Relaxed structures: La3IrNi2Sn3

Films of La3IrNi2Sn3 with (10-10) faces were cut to different thicknesses. Each has the bulk's composition, and bare surfaces. Indices refer to the conventional cell of the ordered crystal (P-62m). The in-plane lattice was held at the bulk's, and all atoms relaxed.

La3IrNi2Sn3 (P-62m), relaxed in PBEsol:
{"group": "P-62m", "cell": {"a": 7.381, "c": 4.158}, "sites": [["Ir", "1a", 0, 0, 0], ["La", "3f", 0, 0.417, 0], ["Ni", "2d", "1/3", "2/3", 0.5], ["Sn", "3g", 0, 0.7491, 0.5]]}

La3IrNi2Sn3 (P-62m), relaxed in r2SCAN+rVV10:
{"group": "P-62m", "cell": {"a": 7.443, "c": 4.173}, "sites": [["Ir", "1a", 0, 0, 0], ["La", "3f", 0, 0.417, 0], ["Ni", "2d", "1/3", "2/3", 0.5], ["Sn", "3g", 0, 0.7506, 0.5]]}

The (10-10) surface of La3IrNi2Sn3 (P-62m), 6.4 Å film, relaxed in r2SCAN:
9
Lattice="4.1849 0 0 0 7.4836 0 0 0 18.3353" pbc="T T F"
La 0 2.205 6.626
Sn 2.092 4.72 7.426
Ni 2.092 7.48 7.465
Sn 2.092 1.939 9.168
Ir 0 3.667 9.168
La 0 6.744 9.168
Sn 2.092 4.72 10.909
Ni 2.092 7.48 10.87
La 0 2.205 11.709

The (10-10) surface of La3IrNi2Sn3 (P-62m), 6.4 Å film, relaxed in PBEsol:
9
Lattice="4.1574 0 0 0 7.3815 0 0 0 18.3353" pbc="T T F"
La 0 2.121 6.654
Ni 2.079 0.013 7.447
Sn 2.079 4.658 7.445
Sn 2.079 1.919 9.168
Ir 0 3.647 9.168
La 0 6.684 9.168
Ni 2.079 0.013 10.888
Sn 2.079 4.658 10.89
La 0 2.121 11.682

The (10-10) surface of La3IrNi2Sn3 (P-62m), 6.4 Å film, relaxed in r2SCAN+rVV10:
9
Lattice="4.1739 0 0 0 7.4426 0 0 0 18.3353" pbc="T T F"
La 0 2.178 6.624
Sn 2.087 4.693 7.426
Ni 2.087 0 7.462
Sn 2.087 1.935 9.168
Ir 0 3.657 9.168
La 0 6.716 9.168
Ni 2.087 0 10.873
Sn 2.087 4.693 10.909
La 0 2.178 11.712

The (10-10) surface of La3IrNi2Sn3 (P-62m), 12.8 Å film, relaxed in r2SCAN:
18
Lattice="4.1849 0 0 0 7.4836 0 0 0 24.7278" pbc="T T F"
La 0 2.221 6.618
Ni 2.092 0.01 7.381
Sn 2.092 4.715 7.353
Ir 0 3.698 9.096
La 0 6.806 9.063
Sn 2.092 1.891 9.215
Sn 2.092 4.674 10.704
Ni 2.092 0.001 11.275
La 0 2.175 11.867
La 0 5.917 12.86
Ni 2.092 3.743 13.453
Sn 2.092 0.933 14.023
Sn 2.092 5.632 15.512
Ir 0 7.44 15.632
La 0 3.064 15.664
Ni 2.092 3.751 17.347
Sn 2.092 0.974 17.374
La 0 5.963 18.11

The (10-10) surface of La3IrNi2Sn3 (P-62m), 12.8 Å film, relaxed in PBEsol:
18
Lattice="4.1574 0 0 0 7.3815 0 0 0 24.7278" pbc="T T F"
La 0 2.134 6.688
Ni 2.079 0.019 7.421
Sn 2.079 4.641 7.407
Ir 0 3.663 9.147
La 0 6.726 9.109
Sn 2.079 1.863 9.264
Sn 2.079 4.629 10.737
Ni 2.079 0.003 11.3
La 0 2.157 11.877
La 0 5.848 12.851
Ni 2.079 3.694 13.428
Sn 2.079 0.939 13.991
Sn 2.079 5.554 15.464
La 0 3.036 15.619
Ir 0 7.353 15.581
Sn 2.079 0.95 17.321
Ni 2.079 3.71 17.307
La 0 5.824 18.04

The (10-10) surface of La3IrNi2Sn3 (P-62m), 12.8 Å film, relaxed in r2SCAN+rVV10:
18
Lattice="4.1739 0 0 0 7.4426 0 0 0 24.7278" pbc="T T F"
La 0 2.19 6.633
Ni 2.087 0.011 7.397
Sn 2.087 4.686 7.374
Ir 0 3.683 9.117
La 0 6.776 9.082
Sn 2.087 1.883 9.232
Sn 2.087 4.653 10.715
Ni 2.087 0.001 11.282
La 0 2.167 11.873
La 0 5.888 12.855
Ni 2.087 3.723 13.446
Sn 2.087 0.932 14.013
Sn 2.087 5.604 15.496
La 0 3.054 15.646
Ir 0 7.404 15.611
Ni 2.087 3.733 17.331
Sn 2.087 0.965 17.354
La 0 5.911 18.095

The (10-10) surface of La3IrNi2Sn3 (P-62m), 19.2 Å film, relaxed in r2SCAN:
27
Lattice="4.1849 0 0 0 7.4836 0 0 0 31.1202" pbc="T T F"
La 0 2.224 6.578
Ni 2.092 0.009 7.336
Sn 2.092 4.714 7.311
La 0 6.807 9.02
Ir 0 3.701 9.058
Sn 2.092 1.89 9.172
Sn 2.092 4.687 10.667
Ni 2.092 0.004 11.241
La 0 2.18 11.81
La 0 5.92 12.843
Ni 2.092 3.734 13.417
Sn 2.092 0.921 13.95
La 0 3.12 15.56
Sn 2.092 5.623 15.56
Ir 0 7.478 15.56
Sn 2.092 0.921 17.17
Ni 2.092 3.734 17.704
La 0 5.92 18.277
La 0 2.18 19.31
Ni 2.092 0.004 19.879
Sn 2.092 4.687 20.454
Sn 2.092 1.89 21.948
Ir 0 3.701 22.062
La 0 6.807 22.101
Ni 2.092 0.009 23.784
Sn 2.092 4.714 23.809
La 0 2.224 24.542

The (10-10) surface of La3IrNi2Sn3 (P-62m), 19.2 Å film, relaxed in PBEsol:
27
Lattice="4.1574 0 0 0 7.3815 0 0 0 31.1202" pbc="T T F"
La 0 2.13 6.69
Ni 2.079 0.016 7.418
Sn 2.079 4.633 7.407
La 0 6.722 9.106
Ir 0 3.663 9.152
Sn 2.079 1.858 9.264
Sn 2.079 4.636 10.743
Ni 2.079 0.004 11.309
La 0 2.158 11.863
La 0 5.847 12.878
Ni 2.079 3.691 13.444
Sn 2.079 0.923 13.962
Ir 0 0.003 15.56
La 0 3.089 15.56
Sn 2.079 5.542 15.56
Sn 2.079 0.923 17.158
Ni 2.079 3.691 17.676
La 0 5.847 18.243
La 0 2.158 19.257
Ni 2.079 0.004 19.811
Sn 2.079 4.636 20.377
Sn 2.079 1.858 21.856
Ir 0 3.663 21.968
La 0 6.722 22.015
Ni 2.079 0.016 23.702
Sn 2.079 4.633 23.713
La 0 2.13 24.43

The (10-10) surface of La3IrNi2Sn3 (P-62m), 19.2 Å film, relaxed in r2SCAN+rVV10:
27
Lattice="4.1739 0 0 0 7.4426 0 0 0 31.1202" pbc="T T F"
La 0 2.191 6.609
Sn 2.087 4.683 7.349
Ni 2.087 0.009 7.369
Ir 0 3.684 9.095
La 0 6.775 9.055
Sn 2.087 1.881 9.205
Sn 2.087 4.663 10.694
Ni 2.087 0.004 11.265
La 0 2.17 11.833
La 0 5.889 12.855
Ni 2.087 3.717 13.427
Sn 2.087 0.919 13.958
La 0 3.109 15.56
Sn 2.087 5.592 15.56
Ir 0 7.44 15.56
Sn 2.087 0.919 17.163
Ni 2.087 3.717 17.693
La 0 5.889 18.265
La 0 2.17 19.288
Ni 2.087 0.004 19.855
Sn 2.087 4.663 20.426
Sn 2.087 1.881 21.916
Ir 0 3.684 22.025
La 0 6.775 22.065
Ni 2.087 0.009 23.751
Sn 2.087 4.683 23.771
La 0 2.191 24.511
